Relaxed structures: CdHgSTe

In CdHgSTe, every Cd atom was replaced by Zn or Pb. Each began in the structure of CdHgSTe, and the atoms and the lattice relaxed within its symmetry.

CdHgSTe (Pmm2), relaxed in SOGGA (VASP):
{"group": "Pmm2", "cell": {"a": 4.377, "b": 4.38, "c": 12.136}, "sites": [["Cd", "1a", 0, 0, 0.0009], ["Cd", "1d", 0.5, 0.5, 0.2172], ["Hg", "1a", 0, 0, 0.4993], ["Hg", "1d", 0.5, 0.5, 0.7815], ["S", "1b", 0, 0.5, 0.1087], ["S", "1c", 0.5, 0, 0.8938], ["Te", "1b", 0, 0.5, 0.6403], ["Te", "1c", 0.5, 0, 0.3584]]}

CdHgSTe (Pmm2), relaxed in r2SCAN+SOC (our DFT code):
{"group": "Pmm2", "cell": {"a": 4.424, "b": 4.427, "c": 12.26}, "sites": [["Cd", "1a", 0, 0, 0.9998], ["Cd", "1d", 0.5, 0.5, 0.7831], ["Hg", "1a", 0, 0, 0.5005], ["Hg", "1d", 0.5, 0.5, 0.2189], ["S", "1b", 0, 0.5, 0.1063], ["S", "1c", 0.5, 0, 0.8914], ["Te", "1b", 0, 0.5, 0.6409], ["Te", "1c", 0.5, 0, 0.3593]]}

CdHgSTe (Pmm2), relaxed in HSE06 (our DFT code):
{"group": "Pmm2", "cell": {"a": 4.422, "b": 4.429, "c": 12.325}, "sites": [["Cd", "1a", 0, 0, 0.9996], ["Cd", "1d", 0.5, 0.5, 0.7817], ["Hg", "1a", 0, 0, 0.5006], ["Hg", "1d", 0.5, 0.5, 0.2203], ["S", "1b", 0, 0.5, 0.1068], ["S", "1c", 0.5, 0, 0.8907], ["Te", "1b", 0, 0.5, 0.6405], ["Te", "1c", 0.5, 0, 0.3598]]}

CdHgSTe (Pmm2), relaxed in LDA (CP2K):
{"group": "Pmm2", "cell": {"a": 4.364, "b": 4.364, "c": 12.137}, "sites": [["Cd", "1a", 0, 0, 0.0006], ["Cd", "1d", 0.5, 0.5, 0.2176], ["Hg", "1a", 0, 0, 0.4993], ["Hg", "1d", 0.5, 0.5, 0.782], ["S", "1b", 0, 0.5, 0.1088], ["S", "1c", 0.5, 0, 0.893], ["Te", "1b", 0, 0.5, 0.6405], ["Te", "1c", 0.5, 0, 0.3582]]}

ZnHgSTe (Pmm2), relaxed in r2SCAN (our DFT code):
{"group": "Pmm2", "cell": {"a": 4.21, "b": 4.254, "c": 11.989}, "sites": [["Hg", "1a", 0, 0, 0.4886], ["Hg", "1d", 0.5, 0.5, 0.7935], ["S", "1b", 0, 0.5, 0.1074], ["S", "1c", 0.5, 0, 0.9169], ["Te", "1b", 0, 0.5, 0.64], ["Te", "1c", 0.5, 0, 0.335], ["Zn", "1a", 0, 0, 0.0119], ["Zn", "1d", 0.5, 0.5, 0.2068]]}

ZnHgSTe (Pmm2), relaxed in PBEsol (our DFT code):
{"group": "Pmm2", "cell": {"a": 4.169, "b": 4.224, "c": 11.906}, "sites": [["Hg", "1a", 0, 0, 0.489], ["Hg", "1d", 0.5, 0.5, 0.7939], ["S", "1b", 0, 0.5, 0.1074], ["S", "1c", 0.5, 0, 0.9159], ["Te", "1b", 0, 0.5, 0.6397], ["Te", "1c", 0.5, 0, 0.3353], ["Zn", "1a", 0, 0, 0.0119], ["Zn", "1d", 0.5, 0.5, 0.2069]]}

ZnHgSTe (Pmm2), relaxed in SOGGA (VASP):
{"group": "Pmm2", "cell": {"a": 4.16, "b": 4.217, "c": 11.828}, "sites": [["Hg", "1a", 0, 0, 0.4889], ["Hg", "1d", 0.5, 0.5, 0.7943], ["S", "1b", 0, 0.5, 0.1072], ["S", "1c", 0.5, 0, 0.9164], ["Te", "1b", 0, 0.5, 0.6398], ["Te", "1c", 0.5, 0, 0.3349], ["Zn", "1a", 0, 0, 0.0122], ["Zn", "1d", 0.5, 0.5, 0.2062]]}

ZnHgSTe (Pmm2), relaxed in r2SCAN+SOC (our DFT code):
{"group": "Pmm2", "cell": {"a": 4.201, "b": 4.249, "c": 11.969}, "sites": [["Hg", "1a", 0, 0, 0.4891], ["Hg", "1d", 0.5, 0.5, 0.7932], ["S", "1b", 0, 0.5, 0.1075], ["S", "1c", 0.5, 0, 0.9158], ["Te", "1b", 0, 0.5, 0.6399], ["Te", "1c", 0.5, 0, 0.336], ["Zn", "1a", 0, 0, 0.0114], ["Zn", "1d", 0.5, 0.5, 0.2071]]}

ZnHgSTe (Pmm2), relaxed in HSE06 (our DFT code):
{"group": "Pmm2", "cell": {"a": 4.226, "b": 4.263, "c": 12.004}, "sites": [["Hg", "1a", 0, 0, 0.4896], ["Hg", "1d", 0.5, 0.5, 0.7915], ["S", "1b", 0, 0.5, 0.1081], ["S", "1c", 0.5, 0, 0.9139], ["Te", "1b", 0, 0.5, 0.6397], ["Te", "1c", 0.5, 0, 0.3379], ["Zn", "1a", 0, 0, 0.0109], ["Zn", "1d", 0.5, 0.5, 0.2084]]}

PbHgSTe (Pmm2), unstable to distortion according to a learned potential, relaxed in r2SCAN (our DFT code):
{"group": "Pmm2", "cell": {"a": 4.507, "b": 4.794, "c": 13.175}, "sites": [["Hg", "1a", 0, 0, 0.4856], ["Hg", "1d", 0.5, 0.5, 0.2394], ["Pb", "1a", 0, 0, 0.0197], ["Pb", "1d", 0.5, 0.5, 0.7689], ["S", "1b", 0, 0.5, 0.1375], ["S", "1c", 0.5, 0, 0.8879], ["Te", "1b", 0, 0.5, 0.6047], ["Te", "1c", 0.5, 0, 0.3562]]}

PbHgSTe (Pmm2), unstable to distortion according to a learned potential, relaxed in PBEsol (our DFT code) (doubtful: it relaxed to a cell whose proportions differ from the given one's by over 8%):
{"group": "Pmm2", "cell": {"a": 4.454, "b": 4.734, "c": 13.115}, "sites": [["Hg", "1a", 0, 0, 0.4858], ["Hg", "1d", 0.5, 0.5, 0.2395], ["Pb", "1a", 0, 0, 0.0196], ["Pb", "1d", 0.5, 0.5, 0.7684], ["S", "1b", 0, 0.5, 0.1381], ["S", "1c", 0.5, 0, 0.8876], ["Te", "1b", 0, 0.5, 0.6044], ["Te", "1c", 0.5, 0, 0.3566]]}

PbHgSTe (Pmm2), unstable to distortion according to a learned potential, relaxed in SOGGA (VASP):
{"group": "Pmm2", "cell": {"a": 4.431, "b": 4.726, "c": 13.067}, "sites": [["Hg", "1a", 0, 0, 0.4859], ["Hg", "1d", 0.5, 0.5, 0.2397], ["Pb", "1a", 0, 0, 0.0199], ["Pb", "1d", 0.5, 0.5, 0.7686], ["S", "1b", 0, 0.5, 0.1379], ["S", "1c", 0.5, 0, 0.8875], ["Te", "1b", 0, 0.5, 0.604], ["Te", "1c", 0.5, 0, 0.3564]]}

PbHgSTe (Pmm2), unstable to distortion according to a learned potential, relaxed in r2SCAN+SOC (our DFT code):
{"group": "Pmm2", "cell": {"a": 4.481, "b": 4.781, "c": 13.192}, "sites": [["Hg", "1a", 0, 0, 0.4852], ["Hg", "1d", 0.5, 0.5, 0.2396], ["Pb", "1a", 0, 0, 0.02], ["Pb", "1d", 0.5, 0.5, 0.7681], ["S", "1b", 0, 0.5, 0.1388], ["S", "1c", 0.5, 0, 0.8882], ["Te", "1b", 0, 0.5, 0.6037], ["Te", "1c", 0.5, 0, 0.3564]]}

PbHgSTe (Pmm2), unstable to distortion according to a learned potential, relaxed in HSE06 (our DFT code):
{"group": "Pmm2", "cell": {"a": 4.507, "b": 4.759, "c": 13.273}, "sites": [["Hg", "1a", 0, 0, 0.4853], ["Hg", "1d", 0.5, 0.5, 0.2401], ["Pb", "1a", 0, 0, 0.019], ["Pb", "1d", 0.5, 0.5, 0.7674], ["S", "1b", 0, 0.5, 0.1386], ["S", "1c", 0.5, 0, 0.8877], ["Te", "1b", 0, 0.5, 0.6045], ["Te", "1c", 0.5, 0, 0.3574]]}

PbHgSTe (Pmm2), unstable to distortion according to a learned potential, relaxed in LDA (CP2K):
{"group": "Pmm2", "cell": {"a": 4.386, "b": 4.77, "c": 12.744}, "sites": [["Hg", "1a", 0, 0, 0.4884], ["Hg", "1d", 0.5, 0.5, 0.2366], ["Pb", "1a", 0, 0, 0.02], ["Pb", "1d", 0.5, 0.5, 0.7728], ["S", "1b", 0, 0.5, 0.1333], ["S", "1c", 0.5, 0, 0.8872], ["Te", "1b", 0, 0.5, 0.6071], ["Te", "1c", 0.5, 0, 0.3545]]}

PbHgSTe (Pmm2), held on the lattice of CdHgSTe, relaxed in r2SCAN (our DFT code):
{"group": "Pmm2", "cell": {"a": 4.436, "b": 4.439, "c": 12.251}, "sites": [["Hg", "1a", 0, 0, 0.4814], ["Hg", "1d", 0.5, 0.5, 0.2325], ["Pb", "1a", 0, 0, 0.018], ["Pb", "1d", 0.5, 0.5, 0.769], ["S", "1b", 0, 0.5, 0.1416], ["S", "1c", 0.5, 0, 0.8928], ["Te", "1b", 0, 0.5, 0.6076], ["Te", "1c", 0.5, 0, 0.3572]]}

PbHgSTe (Pmm2), held on the lattice of CdHgSTe, relaxed in PBEsol (our DFT code):
{"group": "Pmm2", "cell": {"a": 4.385, "b": 4.39, "c": 12.196}, "sites": [["Hg", "1a", 0, 0, 0.5185], ["Hg", "1d", 0.5, 0.5, 0.7681], ["Pb", "1a", 0, 0, 0.9822], ["Pb", "1d", 0.5, 0.5, 0.2314], ["S", "1b", 0, 0.5, 0.1072], ["S", "1c", 0.5, 0, 0.858], ["Te", "1b", 0, 0.5, 0.6424], ["Te", "1c", 0.5, 0, 0.3922]]}

PbHgSTe (Pmm2), held on the lattice of CdHgSTe, relaxed in SOGGA (VASP):
{"group": "Pmm2", "cell": {"a": 4.377, "b": 4.38, "c": 12.137}, "sites": [["Hg", "1a", 0, 0, 0.5185], ["Hg", "1d", 0.5, 0.5, 0.7683], ["Pb", "1a", 0, 0, 0.9821], ["Pb", "1d", 0.5, 0.5, 0.2309], ["S", "1b", 0, 0.5, 0.107], ["S", "1c", 0.5, 0, 0.8584], ["Te", "1b", 0, 0.5, 0.6426], ["Te", "1c", 0.5, 0, 0.392]]}

PbHgSTe (Pmm2), held on the lattice of CdHgSTe, relaxed in r2SCAN+SOC (our DFT code):
{"group": "Pmm2", "cell": {"a": 4.424, "b": 4.427, "c": 12.26}, "sites": [["Hg", "1a", 0, 0, 0.4812], ["Hg", "1d", 0.5, 0.5, 0.2327], ["Pb", "1a", 0, 0, 0.0182], ["Pb", "1d", 0.5, 0.5, 0.7683], ["S", "1b", 0, 0.5, 0.1424], ["S", "1c", 0.5, 0, 0.8929], ["Te", "1b", 0, 0.5, 0.6069], ["Te", "1c", 0.5, 0, 0.3574]]}

PbHgSTe (Pmm2), held on the lattice of CdHgSTe, relaxed in HSE06 (our DFT code):
{"group": "Pmm2", "cell": {"a": 4.423, "b": 4.429, "c": 12.324}, "sites": [["Hg", "1a", 0, 0, 0.4819], ["Hg", "1d", 0.5, 0.5, 0.234], ["Pb", "1a", 0, 0, 0.0177], ["Pb", "1d", 0.5, 0.5, 0.768], ["S", "1b", 0, 0.5, 0.1415], ["S", "1c", 0.5, 0, 0.8919], ["Te", "1b", 0, 0.5, 0.6071], ["Te", "1c", 0.5, 0, 0.3579]]}
